Computed properties of Cu2MnPbS4 (I-42m)

This crystal was built from Cu2MnSnS4 (I-42m) by replacing Sn by Pb.

Method
Structure relaxed by PBEsol in the program VASP. Relaxed separately: the machine-learned potential MACE-MPA-0 and MS2 (GPAW).

Computing times, on virtual CPUs of a shared server
Method | k-points | One run
PBEsol (VASP) | 9×9×9 | not given
MS2 (GPAW) | 9×9×9 | 9.2 min on 8 CPUs
MACE-MPA-0 | n/a | under 1 s on 1 CPU
One run is the wall time to compute the 8-atom cell from scratch, at fixed geometry with those k-points, plus any analysis of its bands, orbitals and charges, which differs between methods.

The density of states is a broadened average over interpolated bands, and can be 20% or more from the value at the Fermi level itself. The formation energy's elemental references include antiferromagnetic fcc Mn and the S8 molecule. Bulk Cu2MnPbS4 was computed with parallel spins. At its relaxed geometry under PBEsol, one antiparallel start ends about 110 meV per magnetic atom higher, and no other order was tried.

Structure
The crystal is tetragonal (I-42m). Its primitive cell in POSCAR format:
Cu2MnPbS4
1.0
-2.7834 2.7834 5.1752
2.7834 -2.7834 5.1752
2.7834 2.7834 -5.1752
S Mn Cu Pb
4 1 2 1
Direct
0.3529 0.9332 0
0.9332 0.3529 0
0.6471 0.6471 0.5803
0.0668 0.0668 0.4197
0 0 0
0.75 0.25 0.5
0.25 0.75 0.5
0.5 0.5 0

Properties
Formation energy (eV/atom): PBEsol gives −0.363, MACE-MPA-0 gives −0.363
Spin moment per atom (μB): PBEsol gives 0.38, MS2 gives 0.42
Volume per atom (Å³): PBEsol gives 20.05, MACE-MPA-0 gives 20.94, MS2 gives 21.08
Bulk modulus (GPa): MACE-MPA-0 gives 56
Density of states at E_F (states/eV per atom): PBEsol gives 0.34, MS2 gives 0.43

It has no band gap in PBEsol, and the states at the Fermi level are mainly S p, Mn d and Cu d.

Stability
At 0 K, MACE-MPA-0 finds a vibration that is very soft or unstable.